CaYCo2Ge2 (P-3m1)

This crystal was derived from CaYCu2Ge2 (P-3m1) by replacing Cu by Co.

PBEsol: plane-wave DFT, gave the structure
HSE06: hybrid DFT, relaxed for itself
PET-OMat-S: machine-learned potential, relaxed for itself
r2SCAN: meta-GGA DFT, relaxed for itself

Computing times, on virtual CPUs of a shared AMD EPYC server
Method | k-points | One run
PBEsol | 9×9×5 | 23 s on 1 CPU
r2SCAN | 9×9×5 | 26 s on 1 CPU
HSEsol | 7×7×4 | 68 s on 2 CPUs
HSE06 | 7×7×4 | 66 s on 2 CPUs
PET-OMat-S | n/a | under 1 s on 1 CPU
One run is the wall time to compute the 6-atom cell from scratch, at fixed geometry with those k-points, plus any analysis of its bands, orbitals and charges, which differs between methods.

The properties listed below are for a state with no moment on Co. HSE06 tends to make a metal's bands too wide and its moments too large, so a GGA is often nearer to measurement. The density of states is a broadened average over interpolated bands, and can be 20% or more from the value at the Fermi level itself. A review of the runs doubts the highest phonon at Γ, density of states, bulk modulus and shear modulus from r2SCAN, as this method may have relaxed the cell to another structure than the given one.

{"space_group": "P-3m1 (No. 164)", "abc_angstrom": [4.076, 4.076, 7.569], "angles": [90, 90, 120], "sites": [["Ca", "1a", 0, 0, 0], ["Co", "2d", 0.3333, 0.6667, 0.2804], ["Ge", "2d", 0.6667, 0.3333, 0.2627], ["Y", "1b", 0, 0, 0.5]]}

Property | PBEsol | HSE06 | PET-OMat-S | r2SCAN
Formation energy (eV/atom) | −0.486 | −0.193 | −0.458 | −0.392
Volume per atom (Å³) | 18.15 | 18.62 | 19.33 | 19.04
Bulk modulus (GPa) | 86 | 86 | 81 | 87
Density of states at E_F (states/eV per atom) | 0.82 | 0.66 | n/a | 0.88
Shear modulus (GPa) | 34 | 40 | 31 | 31
Debye temperature from elasticity (K) | 303 | 327 | 291 | 291
Highest phonon at Γ (cm⁻¹) | 258 | 240 | 272 | 278

It has no band gap in PBEsol, and the states at the Fermi level are mainly Co d and Ge p. It has none in HSEsol or HSE06 either.

At 0 K, PBEsol finds no imaginary vibration at the zone centre.